ScAuCu (Cmcm)

This crystal was derived from ScNiCu (Cmcm) by replacing Ni by Au.

The geometry is from r2SCAN (500 eV cutoff) under symmetry constraints. Values from PBEsol follow a separate relaxation.

Computing times, on virtual CPUs of a shared Intel Xeon server
Method | k-points | One run
r2SCAN | 10×10×7 | 2.5 min on 1 CPU
PBEsol | 10×10×7 | 1.8 min on 1 CPU
r2SCAN+rVV10 | 10×10×7 | 66 s on 1 CPU
HSE06 | 8×8×6 | 84 s on 6 CPUs
HSE03 | 8×8×6 | 88 s on 6 CPUs
One run is the wall time to compute the 6-atom cell from scratch, at fixed geometry with those k-points, plus any analysis of its bands, orbitals and charges, which differs between methods.

The plasma energy is the unscreened one, from the bands' slopes on the Fermi surface, which was sampled on a fine grid of its own, and not on the k-mesh. It is not the plasmon's energy, which is shifted by transitions between bands. Among metals that have been measured, Drude fits to optical data mostly come within 10% of such values for simple and noble metals. They are up to about 40% lower for transition metals and their compounds, and lower still for strongly correlated ones. The mean over directions is a root mean square. Spin-orbit coupling can matter with Au: in tests on metals with 5d elements, it lowered the plasma energy by 5% typically and 17% at most. The resistivity is only the part that phonons cause in a perfect, ordered crystal, by the Boltzmann equation with harmonic phonons and no thermal expansion. In tests, half of 74 compounds measured 1.1 to 2 times r2SCAN's value, or 1.2 to 2.1 times PBEsol's, in part from their defects. A quarter measured more, carbides often several times as much, and a few about a third less than was computed. Spin-orbit coupling is left out, and can matter with Au: in tests with Ta, W, Re, Ir and Pt, leaving it out put the resistivity 4 to 36% low. The mean over directions is the inverse of the mean conductivity, and is near a polycrystal's value.

Property | Method and value
Formation energy (eV/atom) | r2SCAN gives −0.568, PBEsol gives −0.538
Volume per atom (Å³) | r2SCAN gives 17.25, PBEsol gives 16.86
Resistivity from phonons at 300 K (mean over directions), in μΩ cm | r2SCAN gives 15.3, PBEsol gives 14.8
Drude plasma energy (mean over directions), in eV | r2SCAN gives 4.55, PBEsol gives 4.52

It has no band gap in r2SCAN. It has none in HSE06 or HSE03 either.

At 0 K, r2SCAN finds no imaginary vibration in a supercell of 192 atoms.

data_ScAuCu
_symmetry_space_group_name_H-M 'Cmcm'
_symmetry_Int_Tables_number 63
_cell_length_a 4.287
_cell_length_b 9.223
_cell_length_c 5.234
_cell_angle_alpha 90
_cell_angle_beta 90
_cell_angle_gamma 90
loop_
_atom_site_label
_atom_site_fract_x
_atom_site_fract_y
_atom_site_fract_z
Sc1 0 0.708 0.25
Au1 0 0.3997 0.25
Cu1 0 0 0